Computed properties of LiGeH3O3 (Pna21)

LiGeH3O3 was modelled from LiCH3O3 (Pna21) by replacing C by Ge.

How was it computed?
PBE+D3(BJ): plane-wave DFT, gave the structure
PBEsol0: hybrid DFT, at the PBE+D3(BJ) geometry
r2SCAN+D3(BJ): meta-GGA DFT, at the PBE+D3(BJ) geometry

Computing times, on virtual CPUs of a shared Intel Xeon (Granite Rapids) server
Method | k-points | One run
PBE+D3(BJ) | 2×3×4 | 1.7 min on 1 CPU
r2SCAN+D3(BJ) | 2×3×4 | 77 s on 1 CPU
PBEsol0 | 1×2×3 | 3.1 min on 1 CPU
One run is the wall time to compute the 32-atom cell from scratch, at fixed geometry with those k-points, plus any analysis of its bands, orbitals and charges, which differs between methods.

A machine-learned potential finds that this structure, once disturbed, distorts and gains at least 131 meV per atom. The PBEsol0 k-mesh misses a band edge, which was reached by a step of 0.15 eV along the PBE+D3(BJ) bands.

Where are the atoms?
data_LiGeH3O3
_symmetry_space_group_name_H-M 'Pna21'
_symmetry_Int_Tables_number 33
_cell_length_a 10.748
_cell_length_b 5.884
_cell_length_c 5.077
_cell_angle_alpha 90
_cell_angle_beta 90
_cell_angle_gamma 90
loop_
_atom_site_label
_atom_site_fract_x
_atom_site_fract_y
_atom_site_fract_z
H1 0.0128 0.5115 0.3303
H2 0.1183 0.6085 0.1425
H3 0.3393 0.1351 0.0834
Li1 0.0559 0.1045 0.7276
Ge1 0.2189 0.1079 0.2376
O1 0.0766 0.087 0.0991
O2 0.2294 0.1116 0.5765
O3 0.0256 0.6013 0.1683

What does the calculation predict?
Property | PBE+D3(BJ) | PBEsol0 | r2SCAN+D3(BJ)
Band gap (eV) | 3.56 | 5.77 | 4.01
Formation energy (eV/atom) | −1.115 | n/a | n/a
Volume per atom (Å³) | 10.03 | n/a | n/a
Harmonic-mean electron mass (m_e) | 1.034 | n/a | 1.001
Harmonic-mean hole mass (m_e) | 2.81 | n/a | 2.86

In PBE+D3(BJ) the gap is indirect; the valence edge is mainly O p; the conduction edge is mainly Ge p and O p.